Relaxed structures from a DFT study of W on Y's site in Y2O3 (Ia-3)

They can include metastable forms and reference structures, such as a clean host or a free molecule. Learned potentials proposed many of the starting structures, and made any amorphous part.

A periodic cell (O48WY31, charge -2, atomic moments summing to 2.7 μB), relaxed in r2SCAN:
80
Lattice="0 0 -10.6087 0 10.6087 0 10.6087 0 0" pbc="T T T"
Y 5.266 5.323 -10.602
Y 7.945 7.636 -10.577
Y 2.701 8.368 -10.553
Y 5.344 10.543 -10.574
Y 0.117 0.13 -10.526
Y 2.544 2.956 -10.494
O 3.989 1.429 -9.764
O 6.777 3.925 -9.585
O 1.497 6.763 -9.555
O 9.158 9.265 -9.562
O 4.47 8.889 -9.388
O 9.492 1.54 -9.238
O 0.93 3.976 -9.219
O 6.39 6.744 -9.21
O 6.706 1.04 -9.109
O 3.894 4.292 -9.115
O 9.238 6.394 -9.094
O 1.418 9.66 -8.981
Y 5.293 2.648 -8.36
W 2.602 0.66 -8.33
Y 0.028 8.012 -8.278
Y 8.315 0.007 -7.958
Y 2.269 5.318 -7.952
Y 7.624 5.294 -7.965
Y 0.115 2.562 -7.69
Y 5.264 7.967 -7.592
O 4.074 1.452 -6.897
O 9.231 4.256 -6.802
O 3.901 6.29 -6.788
O 6.705 9.566 -6.826
O 1.342 0.851 -6.696
O 6.329 3.765 -6.693
O 1.024 6.795 -6.668
O 9.541 9.092 -6.656
O 9.127 1.367 -6.347
O 1.477 3.904 -6.336
O 6.792 6.649 -6.331
O 3.996 9.035 -6.103
Y 5.26 10.593 -5.4
Y 2.622 2.26 -5.346
Y 7.971 2.988 -5.329
Y 5.279 5.271 -5.313
Y 10.588 5.293 -5.318
Y 2.658 7.591 -5.278
Y 7.929 8.288 -5.301
Y 10.577 10.576 -5.267
O 6.791 1.383 -4.289
O 3.788 3.886 -4.277
O 9.106 6.682 -4.25
O 1.471 9.204 -4.222
O 3.919 1.041 -3.881
O 1.014 1.504 -3.947
O 9.545 3.821 -3.929
O 4.266 6.731 -3.898
O 6.339 9.134 -3.941
O 6.669 4.25 -3.812
O 1.355 6.319 -3.775
O 9.21 9.53 -3.781
Y 5.284 2.633 -2.994
Y 0.005 7.963 -2.959
Y 2.313 0.004 -2.67
Y 7.607 0.014 -2.665
Y 8.272 5.314 -2.651
Y 2.994 5.27 -2.624
Y 10.6 2.677 -2.318
Y 5.29 7.962 -2.325
O 9.245 1.074 -1.496
O 1.35 4.282 -1.464
O 6.661 6.357 -1.491
O 3.941 9.589 -1.53
O 6.362 1.478 -1.402
O 4.262 3.813 -1.379
O 9.519 6.836 -1.375
O 1.052 9.165 -1.334
O 1.503 1.427 -1.164
O 6.836 9.218 -1.086
O 9.098 3.964 -1.045
O 3.776 6.701 -1.047
Y 7.941 2.317 -0.024
Y 10.598 5.377 -0.007

A periodic cell (O48WY31, atomic moments summing to 0.9 μB), relaxed in r2SCAN:
80
Lattice="0 0 -10.6087 0 10.6087 0 10.6087 0 0" pbc="T T T"
Y 0.059 0.094 -10.585
Y 5.27 5.309 -10.604
Y 7.946 7.63 -10.596
Y 2.678 8.346 -10.588
Y 5.365 10.577 -10.602
Y 2.562 2.952 -10.526
O 3.867 1.327 -9.633
O 6.779 3.948 -9.57
O 1.486 6.753 -9.564
O 9.162 9.258 -9.571
O 9.536 1.532 -9.247
O 0.966 3.922 -9.232
O 6.287 6.853 -9.236
O 6.701 1.058 -9.124
O 3.893 4.227 -9.107
O 9.21 6.387 -9.097
O 4.102 9.374 -9.106
O 1.435 9.687 -9.031
W 2.72 0.407 -8.266
Y 5.315 2.656 -8.327
Y 0.006 7.974 -8.293
Y 8.32 0.012 -7.966
Y 2.283 5.321 -7.957
Y 7.589 5.329 -7.958
Y 0.048 2.631 -7.67
Y 5.218 8.033 -7.575
O 1.463 0.846 -6.881
O 4.066 1.386 -6.905
O 9.218 4.257 -6.831
O 3.901 6.314 -6.806
O 6.704 9.584 -6.831
O 6.315 3.764 -6.688
O 1.017 6.78 -6.681
O 9.562 9.107 -6.685
O 9.187 1.371 -6.357
O 1.484 3.876 -6.365
O 6.761 6.69 -6.352
O 3.996 9.041 -6.036
Y 5.293 10.584 -5.355
Y 2.671 2.286 -5.332
Y 7.971 2.983 -5.325
Y 5.287 5.296 -5.31
Y 10.593 5.291 -5.316
Y 2.654 7.57 -5.269
Y 7.94 8.294 -5.314
Y 10.606 10.549 -5.289
O 6.816 1.382 -4.271
O 3.794 3.889 -4.278
O 9.112 6.685 -4.27
O 1.478 9.2 -4.229
O 1.051 1.488 -3.999
O 3.937 1.048 -3.867
O 9.552 3.81 -3.943
O 4.261 6.722 -3.884
O 6.368 9.128 -3.928
O 6.676 4.254 -3.824
O 1.352 6.306 -3.773
O 9.241 9.564 -3.818
Y 5.303 2.644 -2.995
Y 0 7.95 -2.973
Y 7.623 0.006 -2.666
Y 8.279 5.315 -2.664
Y 2.335 10.599 -2.679
Y 2.993 5.268 -2.621
Y 0.004 2.667 -2.344
Y 5.307 7.946 -2.333
O 9.248 1.07 -1.5
O 1.361 4.254 -1.459
O 6.665 6.343 -1.488
O 3.953 9.567 -1.487
O 6.352 1.483 -1.38
O 4.25 3.791 -1.362
O 9.531 6.824 -1.379
O 1.067 9.127 -1.331
O 1.51 1.393 -1.143
O 9.112 3.95 -1.064
O 6.814 9.224 -1.051
O 3.794 6.706 -1.016
Y 7.957 2.335 -0.021
Y 10.591 5.35 -0.019

A periodic cell (O48WY31, atomic moments summing to 2.7 μB), relaxed in r2SCAN:
80
Lattice="0 0 -10.6087 0 10.6087 0 10.6087 0 0" pbc="T T T"
Y 0.053 0.035 -10.565
Y 5.317 0.01 -10.607
Y 2.631 2.989 -10.588
Y 10.604 5.316 -10.605
Y 7.961 7.625 -10.601
Y 2.67 8.334 -10.577
O 3.786 1.346 -9.583
O 6.795 3.935 -9.572
O 1.5 6.699 -9.564
O 9.155 9.243 -9.56
O 9.563 1.5 -9.221
O 1.024 3.834 -9.229
O 6.313 6.835 -9.231
O 4.226 9.244 -9.175
O 6.696 1.047 -9.121
O 3.92 4.248 -9.11
O 9.224 6.366 -9.106
O 1.461 9.594 -9.046
Y 5.303 2.639 -8.314
Y 0.031 7.973 -8.29
W 3.003 0.107 -8.028
Y 2.3 5.303 -7.958
Y 7.607 5.31 -7.957
Y 8.31 10.606 -7.952
Y 0.056 2.606 -7.618
Y 5.255 7.997 -7.619
O 1.477 0.922 -6.796
O 4.224 1.44 -6.764
O 9.235 4.236 -6.82
O 3.913 6.364 -6.803
O 6.666 9.562 -6.805
O 6.33 3.793 -6.689
O 1.028 6.774 -6.679
O 9.554 9.098 -6.68
O 1.5 3.89 -6.355
O 6.778 6.687 -6.355
O 3.668 9.297 -6.409
O 9.164 1.362 -6.344
Y 2.663 2.272 -5.319
Y 7.962 2.983 -5.322
Y 5.295 5.308 -5.313
Y 10.602 5.285 -5.307
Y 2.63 7.624 -5.32
Y 7.947 8.293 -5.304
Y 0.029 10.568 -5.31
Y 5.266 10.591 -5.343
O 6.78 1.367 -4.294
O 3.807 3.915 -4.273
O 9.113 6.674 -4.264
O 1.489 9.21 -4.219
O 1.043 1.485 -3.946
O 9.556 3.798 -3.931
O 4.252 6.806 -3.934
O 6.327 9.117 -3.94
O 3.926 1.033 -3.83
O 6.681 4.259 -3.824
O 1.368 6.335 -3.812
O 9.23 9.556 -3.811
Y 5.302 2.651 -3.009
Y 10.606 7.95 -2.978
Y 7.613 0.002 -2.664
Y 2.994 5.302 -2.652
Y 8.295 5.301 -2.655
Y 2.311 10.604 -2.647
Y 0.001 2.648 -2.315
Y 5.302 7.957 -2.308
O 9.244 1.036 -1.482
O 1.374 4.264 -1.489
O 6.68 6.347 -1.491
O 3.935 9.571 -1.483
O 6.355 1.502 -1.388
O 4.257 3.805 -1.376
O 9.554 6.8 -1.373
O 1.053 9.117 -1.338
O 1.501 1.387 -1.066
O 9.119 3.927 -1.047
O 3.808 6.694 -1.034
O 6.803 9.236 -1.045
Y 7.968 2.309 -0.003
Y 5.296 5.306 -0.002

A periodic cell (O48WY31, charge +2, atomic moments summing to 0.9 μB), relaxed in r2SCAN:
80
Lattice="0 0 -10.6087 0 10.6087 0 10.6087 0 0" pbc="T T T"
Y 7.972 7.623 -10.607
Y 2.677 8.312 -10.606
O 6.788 3.928 -9.551
O 9.187 9.245 -9.562
O 1.495 6.727 -9.549
O 3.539 1.232 -9.336
O 9.554 1.502 -9.232
O 1.027 3.841 -9.24
O 6.321 6.827 -9.239
O 4.218 9.245 -9.153
O 6.65 1.054 -9.116
O 3.917 4.2 -9.113
O 9.227 6.373 -9.098
O 1.567 9.683 -8.974
Y 5.317 2.658 -8.267
Y 0.007 7.95 -8.281
W 3.009 0.001 -7.959
Y 8.309 0 -7.959
Y 2.308 5.304 -7.959
Y 7.616 5.304 -7.959
Y 5.316 7.951 -7.651
Y 0.007 2.659 -7.637
O 1.567 0.927 -6.945
O 4.218 1.364 -6.765
O 9.228 4.236 -6.819
O 3.917 6.409 -6.806
O 6.649 9.555 -6.803
O 6.321 3.783 -6.679
O 1.027 6.767 -6.678
O 9.553 9.107 -6.685
O 3.537 9.376 -6.584
O 9.187 1.364 -6.356
O 1.495 3.882 -6.368
O 6.788 6.68 -6.366
Y 5.346 0.021 -5.302
Y 2.677 2.298 -5.311
Y 7.972 2.986 -5.311
Y 5.304 5.319 -5.303
Y 10.598 5.282 -5.304
Y 2.596 7.586 -5.298
Y 7.957 8.283 -5.307
Y 0.011 10.56 -5.305
O 6.792 1.361 -4.29
O 3.812 3.918 -4.276
O 9.123 6.681 -4.259
O 1.516 9.221 -4.245
O 1.061 1.487 -3.982
O 9.557 3.801 -3.933
O 4.244 6.814 -3.938
O 6.341 9.121 -3.933
O 3.943 1.033 -3.845
O 6.68 4.254 -3.824
O 1.378 6.344 -3.825
O 9.249 9.571 -3.824
Y 5.304 2.66 -2.997
Y 0.001 7.951 -2.978
Y 2.326 0 -2.655
Y 7.623 0 -2.654
Y 2.997 5.304 -2.655
Y 8.292 5.305 -2.655
Y 0.001 2.658 -2.332
Y 5.304 7.949 -2.312
O 9.249 1.039 -1.486
O 1.378 4.266 -1.483
O 6.68 6.355 -1.485
O 3.943 9.576 -1.465
O 6.341 1.488 -1.376
O 4.244 3.795 -1.37
O 9.558 6.808 -1.376
O 1.062 9.123 -1.328
O 1.516 1.388 -1.064
O 9.123 3.928 -1.051
O 3.812 6.691 -1.033
O 6.792 9.248 -1.019
Y 0.011 0.048 -0.004
Y 7.957 2.326 -0.002
Y 2.596 3.023 -0.011
Y 5.304 5.291 -0.006
Y 10.597 5.326 -0.004
Y 5.346 10.588 -0.007

A periodic cell (O96WY63, charge +3), relaxed in r2SCAN:
160
Lattice="-10.6087 -10.6087 0 -10.6087 0 -10.6087 0 -10.6087 -10.6087" pbc="T T T"
O -11.906 -11.852 -20.461
O -14.858 -14.404 -19.854
O -17.304 -16.96 -19.725
Y -13.603 -15.9 -18.56
Y -12.91 -10.628 -18.541
Y -15.922 -13.263 -18.226
Y -10.55 -7.938 -18.198
O -17.297 -14.864 -17.401
O -11.658 -12.101 -17.372
O -14.515 -11.639 -17.429
O -9.224 -9.58 -17.405
O -16.959 -19.726 -17.304
O -14.864 -17.402 -17.297
O -12.112 -9.232 -17.053
O -19.726 -17.304 -16.959
O -14.43 -14.529 -16.964
Y -13.263 -18.226 -15.922
Y -15.914 -15.915 -15.914
Y -18.56 -13.604 -15.899
Y -13.268 -12.93 -15.915
Y -10.602 -10.613 -15.906
Y -7.946 -8.302 -15.889
O -14.404 -19.854 -14.858
O -17.402 -17.297 -14.863
O -12.113 -14.547 -14.874
O -9.129 -11.987 -14.878
O -14.416 -9.234 -14.877
O -11.638 -17.43 -14.515
O -16.964 -14.431 -14.529
O -14.874 -12.113 -14.546
O -11.991 -11.658 -14.452
O -9.574 -9.122 -14.543
O -11.654 -6.802 -14.544
O -14.529 -16.965 -14.43
O -19.854 -14.859 -14.403
O -9.234 -14.879 -14.415
O -6.673 -9.564 -14.415
Y -15.899 -18.561 -13.603
Y -10.612 -13.267 -13.604
Y -18.226 -15.923 -13.263
Y -12.929 -15.916 -13.268
Y -3.019 -10.668 -13.28
Y -13.604 -10.613 -13.266
Y -8.302 -10.609 -13.257
Y -12.916 -5.328 -13.271
Y -10.628 -18.541 -12.91
Y -15.915 -13.268 -12.929
Y -5.327 -13.271 -12.915
Y -10.608 -7.961 -12.915
O -9.232 -17.054 -12.112
O -14.546 -14.874 -12.112
O -17.372 -11.659 -12.1
O -6.673 -11.643 -12.096
O -11.991 -9.566 -12.105
O -9.231 -6.34 -12.088
O -11.657 -14.453 -11.991
O -9.566 -12.106 -11.991
O -14.878 -9.13 -11.986
O -4.163 -9.105 -11.985
O -6.339 -6.802 -11.983
O -11.637 -3.813 -11.993
O -11.851 -20.462 -11.905
O -20.462 -11.906 -11.851
O -12.1 -17.373 -11.658
O -6.802 -14.545 -11.654
O -14.452 -11.992 -11.657
O -9.111 -9.227 -11.651
O -17.429 -14.516 -11.638
O -3.812 -11.993 -11.637
O -12.096 -6.674 -11.643
Y -13.28 -3.02 -10.666
Y -7.937 -18.198 -10.55
Y -10.612 -15.906 -10.602
Y -13.266 -13.605 -10.612
Y -18.541 -12.91 -10.627
Y -7.96 -12.915 -10.608
Y -15.906 -10.603 -10.612
Y -10.608 -10.609 -10.608
Y -5.311 -10.615 -10.605
Y -13.257 -8.303 -10.609
Y -2.676 -8.308 -10.589
Y -7.951 -7.613 -10.605
Y -10.605 -5.312 -10.615
Y -5.304 -5.305 -10.608
O -9.121 -14.544 -9.574
O -12.106 -11.991 -9.566
O -17.405 -9.225 -9.579
O -6.765 -9.226 -9.559
O -14.415 -6.673 -9.563
O -3.788 -6.702 -9.579
O -9.117 -3.845 -9.559
O -0.755 -9.312 -9.365
O -9.366 -0.756 -9.312
O -9.58 -17.406 -9.224
O -14.878 -14.416 -9.234
O -17.053 -12.113 -9.232
O -6.339 -12.088 -9.231
O -11.651 -9.112 -9.226
O -9.56 -6.765 -9.225
O -11.986 -14.878 -9.129
O -9.226 -11.652 -9.111
O -14.543 -9.575 -9.121
O -3.844 -9.559 -9.117
O -6.67 -6.344 -9.104
O -11.985 -4.164 -9.105
Y -10.609 -13.258 -8.302
Y -15.89 -7.947 -8.301
Y -5.302 -7.95 -8.288
Y -10.589 -2.676 -8.307
Y -12.915 -10.609 -7.96
Y -7.613 -10.605 -7.951
Y -2.991 -5.295 -7.954
Y -8.301 -15.89 -7.946
Y -18.198 -10.551 -7.937
Y -8.288 -5.302 -7.949
Y -10.605 -7.952 -7.612
Y -5.318 -2.657 -7.614
O -14.544 -11.655 -6.802
O -9.226 -9.56 -6.764
O -1.363 -6.359 -6.813
O -11.983 -6.34 -6.801
O -6.688 -4.253 -6.787
O -9.563 -14.416 -6.672
O -11.643 -12.096 -6.673
O -6.343 -9.105 -6.67
O -4.253 -6.787 -6.688
O -9.578 -3.788 -6.701
O -3.815 -3.92 -6.353
O -6.813 -1.364 -6.359
O -6.801 -11.984 -6.339
O -12.088 -9.231 -6.339
O -9.104 -6.671 -6.343
Y -13.271 -12.916 -5.327
Y -10.615 -10.605 -5.311
Y -5.304 -10.609 -5.304
Y -7.949 -8.288 -5.301
Y -2.657 -7.614 -5.318
Y -10.608 -5.305 -5.304
Y -5.303 -5.303 -5.303
Y 0 -5.305 -5.304
Y -7.954 -2.992 -5.295
Y -5.304 0 -5.304
O -6.787 -6.689 -4.253
O -1.491 -3.914 -4.258
O -9.105 -11.986 -4.163
O -6.353 -3.816 -3.92
O -4.258 -1.492 -3.913
O -11.993 -11.638 -3.812
O -6.702 -9.579 -3.788
O -9.559 -9.117 -3.844
O -3.92 -6.354 -3.815
Y -10.667 -13.28 -3.019
Y -5.295 -7.955 -2.991
Y -8.307 -10.59 -2.676
Y -7.614 -5.318 -2.657
O -3.913 -4.258 -1.491
O -6.359 -6.814 -1.363
O -9.312 -9.366 -0.755
Y -5.304 -5.305 0
W 0 0 0

A periodic cell (O96WY63, charge +1, atomic moments summing to 1.9 μB), relaxed in r2SCAN:
160
Lattice="-10.6087 -10.6087 0 -10.6087 0 -10.6087 0 -10.6087 -10.6087" pbc="T T T"
O -11.982 -11.877 -20.337
O -14.858 -14.406 -19.848
O -17.299 -16.964 -19.726
Y -13.597 -15.903 -18.57
Y -12.89 -10.61 -18.581
Y -15.917 -13.259 -18.223
Y -10.59 -7.968 -18.237
O -17.294 -14.871 -17.405
O -14.524 -11.648 -17.424
O -9.23 -9.576 -17.405
O -16.961 -19.726 -17.303
O -14.867 -17.402 -17.298
O -11.65 -12.098 -17.339
O -19.726 -17.3 -16.963
O -14.421 -14.534 -16.966
O -12.107 -9.234 -16.996
Y -13.261 -18.222 -15.919
Y -15.909 -15.911 -15.913
Y -18.568 -13.602 -15.909
Y -13.262 -12.918 -15.926
Y -10.608 -10.608 -15.914
Y -7.956 -8.303 -15.908
O -14.404 -19.848 -14.858
O -17.4 -17.297 -14.873
O -12.107 -14.541 -14.875
O -9.124 -11.989 -14.873
O -14.418 -9.234 -14.873
O -11.645 -17.43 -14.521
O -16.96 -14.423 -14.538
O -14.868 -12.107 -14.544
O -9.571 -9.117 -14.538
O -11.651 -6.797 -14.538
O -14.533 -16.964 -14.424
O -19.844 -14.86 -14.408
O -9.236 -14.874 -14.416
O -11.989 -11.655 -14.44
O -6.678 -9.567 -14.42
Y -15.905 -18.57 -13.6
Y -10.614 -13.263 -13.606
Y -18.22 -15.919 -13.265
Y -12.918 -15.921 -13.266
Y -13.602 -10.613 -13.265
Y -8.305 -10.609 -13.262
Y -12.914 -5.311 -13.263
Y -2.991 -10.639 -13.249
Y -10.632 -18.59 -12.881
Y -15.912 -13.267 -12.925
Y -5.315 -13.263 -12.913
Y -10.607 -7.955 -12.914
O -9.236 -17.024 -12.108
O -14.537 -14.876 -12.106
O -17.31 -11.654 -12.11
O -6.684 -11.646 -12.1
O -11.987 -9.566 -12.105
O -9.229 -6.341 -12.093
O -11.651 -14.439 -11.991
O -9.568 -12.104 -11.989
O -14.871 -9.125 -11.988
O -4.211 -9.113 -11.984
O -6.344 -6.803 -11.983
O -11.648 -3.818 -11.987
O -11.91 -20.325 -11.95
O -20.266 -12.012 -11.921
O -12.106 -17.329 -11.654
O -17.416 -14.529 -11.656
O -6.802 -14.541 -11.65
O -14.429 -11.992 -11.656
O -9.114 -9.228 -11.652
O -3.821 -11.987 -11.641
O -12.098 -6.679 -11.644
Y -7.963 -18.232 -10.579
Y -10.61 -15.917 -10.609
Y -13.26 -13.607 -10.614
Y -18.573 -12.896 -10.639
Y -7.959 -12.914 -10.608
Y -15.908 -10.613 -10.61
Y -10.609 -10.609 -10.609
Y -5.31 -10.604 -10.608
Y -13.259 -8.304 -10.61
Y -2.645 -8.321 -10.579
Y -7.957 -7.611 -10.604
Y -10.608 -5.301 -10.608
Y -5.305 -5.304 -10.609
Y -13.254 -2.985 -10.639
O -9.12 -14.538 -9.574
O -12.104 -11.99 -9.566
O -17.396 -9.23 -9.577
O -6.789 -9.226 -9.561
O -14.416 -6.677 -9.568
O -3.802 -6.689 -9.562
O -9.111 -3.889 -9.564
O -0.951 -9.206 -9.297
O -9.308 -0.892 -9.268
O -9.569 -17.4 -9.231
O -14.873 -14.414 -9.235
O -17.007 -12.105 -9.235
O -6.347 -12.093 -9.23
O -11.649 -9.114 -9.229
O -9.566 -6.779 -9.227
O -11.988 -14.876 -9.125
O -9.231 -11.651 -9.113
O -14.534 -9.572 -9.118
O -3.907 -9.564 -9.109
O -6.681 -6.341 -9.112
O -11.981 -4.193 -9.11
Y -10.61 -13.263 -8.304
Y -15.902 -7.955 -8.306
Y -5.306 -7.95 -8.292
Y -10.585 -2.627 -8.337
Y -8.304 -15.907 -7.955
Y -18.227 -10.579 -7.969
Y -12.912 -10.609 -7.956
Y -7.615 -10.604 -7.952
Y -8.299 -5.296 -7.952
Y -2.998 -5.299 -7.953
Y -10.604 -7.955 -7.612
Y -5.313 -2.647 -7.618
O -14.539 -11.65 -6.798
O -9.229 -9.563 -6.778
O -1.373 -6.357 -6.81
O -11.982 -6.343 -6.801
O -6.685 -4.253 -6.794
O -9.566 -14.42 -6.68
O -11.646 -12.101 -6.68
O -6.349 -9.11 -6.674
O -4.257 -6.794 -6.68
O -9.573 -3.788 -6.697
O -6.813 -1.37 -6.359
O -6.8 -11.984 -6.345
O -12.093 -9.229 -6.344
O -9.111 -6.676 -6.343
O -3.817 -3.921 -6.345
Y -13.262 -12.915 -5.309
Y -10.609 -10.61 -5.304
Y -5.304 -10.609 -5.305
Y -7.956 -8.299 -5.291
Y -2.649 -7.616 -5.309
Y -10.609 -5.305 -5.304
Y -5.309 -5.306 -5.305
Y 0 -5.304 -5.304
Y -7.957 -2.995 -5.3
Y -5.304 0 -5.305
O -6.797 -6.684 -4.252
O -1.491 -3.917 -4.255
O -9.11 -11.984 -4.221
O -9.567 -9.12 -3.879
O -6.35 -3.816 -3.92
O -4.256 -1.491 -3.915
O -11.987 -11.642 -3.813
O -6.693 -9.57 -3.795
O -3.924 -6.347 -3.813
Y -10.627 -13.249 -2.981
Y -5.301 -7.958 -2.995
Y -8.327 -10.608 -2.636
Y -7.62 -5.315 -2.648
O -3.919 -4.254 -1.492
O -6.359 -6.811 -1.37
O -9.235 -9.341 -0.88
Y -5.304 -5.304 0
W 0 0 0

A periodic cell (O96WY63, charge -1, atomic moments summing to 2.1 μB), relaxed in r2SCAN:
160
Lattice="-10.6087 -10.6087 0 -10.6087 0 -10.6087 0 -10.6087 -10.6087" pbc="T T T"
W -21.085 -21.085 -21.085
O -12.001 -11.919 -20.22
O -14.86 -14.404 -19.844
O -17.306 -16.966 -19.709
Y -13.606 -15.905 -18.574
Y -12.892 -10.624 -18.596
Y -10.522 -8.059 -18.312
Y -15.915 -13.261 -18.221
O -17.295 -14.862 -17.402
O -14.533 -11.657 -17.417
O -16.965 -19.709 -17.306
O -14.862 -17.402 -17.295
O -11.657 -12.115 -17.291
O -9.22 -9.612 -17.301
O -19.709 -17.306 -16.966
O -14.425 -14.538 -16.958
O -12.086 -9.247 -16.985
Y -13.261 -18.221 -15.915
Y -15.92 -15.92 -15.92
Y -18.574 -13.606 -15.905
Y -13.264 -12.92 -15.92
Y -10.618 -10.616 -15.898
Y -7.96 -8.31 -15.908
O -14.403 -19.844 -14.86
O -17.401 -17.295 -14.862
O -12.104 -14.542 -14.876
O -9.12 -11.996 -14.852
O -14.409 -9.233 -14.882
O -11.656 -17.417 -14.534
O -16.958 -14.425 -14.538
O -14.876 -12.104 -14.542
O -9.571 -9.121 -14.508
O -11.647 -6.8 -14.538
O -14.538 -16.958 -14.425
O -19.844 -14.861 -14.403
O -9.233 -14.882 -14.409
O -11.996 -11.669 -14.411
O -6.679 -9.57 -14.417
Y -15.904 -18.574 -13.606
Y -10.61 -13.268 -13.605
Y -18.221 -15.915 -13.261
Y -12.92 -15.92 -13.264
Y -13.605 -10.611 -13.268
Y -8.303 -10.611 -13.259
Y -12.914 -5.3 -13.264
Y -2.954 -10.612 -13.228
Y -10.624 -18.596 -12.893
Y -15.92 -13.264 -12.92
Y -5.3 -13.264 -12.914
Y -10.608 -7.955 -12.912
O -9.246 -16.985 -12.087
O -14.542 -14.876 -12.104
O -17.291 -11.657 -12.116
O -6.681 -11.652 -12.102
O -11.984 -9.568 -12.104
O -9.229 -6.348 -12.097
O -11.918 -20.219 -12.001
O -11.668 -14.412 -11.997
O -9.568 -12.104 -11.984
O -14.851 -9.121 -11.996
O -4.243 -9.122 -11.991
O -6.342 -6.804 -11.984
O -11.644 -3.814 -11.98
O -20.219 -12.001 -11.919
O -12.115 -17.291 -11.658
O -17.417 -14.534 -11.657
O -14.411 -11.997 -11.669
O -12.101 -6.681 -11.652
O -6.8 -14.538 -11.647
O -3.813 -11.98 -11.644
O -9.112 -9.23 -11.643
Y -10.615 -15.898 -10.618
Y -13.268 -13.605 -10.611
Y -18.596 -12.892 -10.624
Y -7.954 -12.912 -10.608
Y -15.898 -10.618 -10.616
Y -10.608 -10.608 -10.608
Y -5.304 -10.604 -10.609
Y -13.258 -8.303 -10.611
Y -2.639 -8.319 -10.606
Y -7.955 -7.608 -10.605
Y -10.609 -5.305 -10.604
Y -5.306 -5.3 -10.604
Y -13.228 -2.955 -10.611
Y -8.059 -18.313 -10.522
O -9.121 -14.507 -9.571
O -12.104 -11.984 -9.568
O -17.3 -9.221 -9.613
O -6.797 -9.226 -9.567
O -14.417 -6.68 -9.57
O -3.81 -6.68 -9.564
O -9.11 -3.938 -9.573
O -1.093 -9.147 -9.263
O -9.612 -17.301 -9.221
O -14.882 -14.409 -9.233
O -16.984 -12.087 -9.247
O -6.347 -12.097 -9.229
O -11.642 -9.112 -9.23
O -9.567 -6.797 -9.226
O -11.996 -14.852 -9.121
O -9.23 -11.643 -9.113
O -14.507 -9.572 -9.121
O -3.938 -9.573 -9.11
O -6.683 -6.345 -9.112
O -11.991 -4.243 -9.122
O -9.262 -1.093 -9.147
Y -10.611 -13.259 -8.303
Y -15.908 -7.96 -8.31
Y -5.297 -7.953 -8.302
Y -10.605 -2.64 -8.319
Y -18.312 -10.522 -8.059
Y -8.31 -15.908 -7.96
Y -12.911 -10.608 -7.955
Y -7.608 -10.604 -7.955
Y -8.302 -5.297 -7.953
Y -2.987 -5.304 -7.953
Y -10.604 -7.955 -7.608
Y -5.333 -2.626 -7.621
O -14.537 -11.648 -6.8
O -9.226 -9.567 -6.797
O -1.366 -6.357 -6.818
O -11.983 -6.343 -6.804
O -6.683 -4.257 -6.796
O -9.57 -14.417 -6.68
O -11.651 -12.102 -6.681
O -6.345 -9.112 -6.684
O -4.257 -6.796 -6.683
O -9.563 -3.811 -6.68
O -6.818 -1.366 -6.358
O -6.804 -11.984 -6.343
O -12.097 -9.229 -6.347
O -9.111 -6.684 -6.345
O -3.815 -3.918 -6.347
Y -13.264 -12.914 -5.3
Y -10.603 -10.609 -5.305
Y -5.3 -10.604 -5.306
Y -7.953 -8.302 -5.297
Y -2.626 -7.62 -5.333
Y -10.604 -5.306 -5.3
Y -5.301 -5.301 -5.301
Y -0.001 -5.322 -5.321
Y -7.952 -2.987 -5.304
Y -5.321 -0.002 -5.322
O -6.796 -6.683 -4.257
O -1.487 -3.916 -4.253
O -9.122 -11.991 -4.243
O -9.573 -9.11 -3.938
O -6.346 -3.815 -3.917
O -4.252 -1.487 -3.916
O -11.98 -11.644 -3.813
O -6.68 -9.563 -3.81
O -3.917 -6.347 -3.815
Y -10.611 -13.228 -2.955
Y -5.303 -7.953 -2.987
Y -8.319 -10.606 -2.639
Y -7.62 -5.333 -2.626
O -3.916 -4.253 -1.487
O -6.357 -6.819 -1.366
O -9.147 -9.263 -1.093
Y -5.321 -5.321 -0.002
